Trigonal Cu2InAlO4 from first principles

This crystal was derived from Cu2GaAlO4 (P-3m1; itself made from CuGaO2 by substitution) by replacing Ga by In.

Structure relaxed by PBE in the program VASP. Also run on that structure: the hybrid HSE06 (our DFT code). Relaxed separately: PBE+U (our DFT code; an effective U of 7 eV on Cu d (orthogonalised atomic orbitals)) and the machine-learned potential MACE-MPA-0.

Computing times, on virtual CPUs of a shared Intel Xeon (Granite Rapids) server
Method | k-points | One run
PBE (VASP) | 10×10×2 | not given
PBE+U (our DFT code) | 10×10×2 | 46 s on 1 CPU
r2SCAN+rVV10 (our DFT code) | 10×10×2 | 27 s on 1 CPU
HSE06 (our DFT code) | 5×5×1 | 27 s on 1 CPU
MACE-MPA-0 | n/a | under 1 s on 1 CPU
One run is the wall time to compute the 8-atom cell from scratch, at fixed geometry with those k-points, plus any analysis of its bands, orbitals and charges, which differs between methods.

{"space_group": "P-3m1 (No. 164)", "abc_angstrom": [3.111, 3.111, 11.668], "angles": [90, 90, 120], "sites": [["O", "2d", 0.3333, 0.6667, 0.3978], ["O", "2d", 0.3333, 0.6667, 0.0777], ["Al", "1a", 0, 0, 0], ["Cu", "2d", 0.3333, 0.6667, 0.2381], ["In", "1b", 0, 0, 0.5]]}

Al has 6 O at 2.01 Å; In has 6 O at 2.16 Å.

Property | Method and value
Band gap (eV) | PBE gives 0.60, HSE06 gives 1.94, PBE+U gives 1.43
Formation energy (eV/atom) | PBE gives −1.506, MACE-MPA-0 gives −1.644
Volume per atom (Å³) | PBE gives 12.22, PBE+U gives 12.32, MACE-MPA-0 gives 12.27
Bulk modulus (GPa) | PBE gives 138, MACE-MPA-0 gives 130
Harmonic-mean electron mass (m_e) | PBE gives 0.525, PBE+U gives 0.375
Shear modulus (GPa) | PBE gives 46, MACE-MPA-0 gives 43
Debye temperature from elasticity (K) | PBE gives 416, MACE-MPA-0 gives 400

In PBE the gap is indirect; the valence edge is mainly Cu d; the conduction edge is mainly Cu d, In s and O s.

At 0 K, PBE finds no imaginary vibration at the zone centre.